NaLaZn2Cd2P4 (Pm)

This crystal was built from NaLaCd4P4 (P2/m; itself made from CaCd2As2 by substitution) by replacing 50% of the Cd by Zn in an ordered pattern.

VASP relaxed the cell in PBEsol, with PBE PAW potentials (Na_pv, P, Zn, Cd, La), a 450 eV cutoff, Gaussian smearing of 0.02 eV. That geometry also served for the hybrid HSE06@PBE (GPAW). A copy was also relaxed with the machine-learned potential PET-MAD-S 1.6.

Computing times, on virtual CPUs of a shared server
Method | k-points | One run
PBEsol (VASP) | 4×6×3 | not given
SCAN (GPAW) | 4×6×3 | 27 min on 4 CPUs
HSE06@PBE (GPAW) | 2×3×2 | 2.4 min on 2 CPUs
PET-MAD-S 1.6 | n/a | under 1 s on 1 CPU
One run is the wall time to compute the 10-atom cell from scratch, at fixed geometry with those k-points, plus any analysis of its bands, orbitals and charges, which differs between methods.

The formation energy's elemental references include orthorhombic P.

The crystal is monoclinic, Pm (No. 6), with a = 7.020 Å, b = 4.157 Å, c = 7.141 Å, β = 90.5°. Its sites are Na 1a (0.001, 0, 0.004); P 1a (0.767, 0, 0.667), 1b (0.263, 1/2, 0.832), 1b (0.741, 1/2, 0.168), 1a (0.256, 0, 0.336); Zn 1a (0.346, 0, 0.673), 1b (0.366, 1/2, 0.163); Cd 1b (0.635, 1/2, 0.828), 1a (0.629, 0, 0.336); La 1b (0.998, 1/2, 0.494).

At 0 K, PET-MAD-S 1.6 finds no imaginary vibration in a supercell of 20 atoms. Its PBEsol energy of mixing from NaLaCd4P4 and NaLaZn4P4 in the P2/m structure is +37 meV/atom.

Property | Method and value
Band gap (eV) | PBEsol gives 0.71, HSE06@PBE gives 1.33
Formation energy (eV/atom) | PBEsol gives −0.505, PET-MAD-S 1.6 gives −0.656
Volume per atom (Å³) | PBEsol gives 20.84, PET-MAD-S 1.6 gives 21.50
Bulk modulus (GPa) | PET-MAD-S 1.6 gives 59
Harmonic-mean electron mass (m_e) | PBEsol gives 0.265
Harmonic-mean hole mass (m_e) | PBEsol gives 0.27

In PBEsol the gap is direct; the valence edge is mainly P p.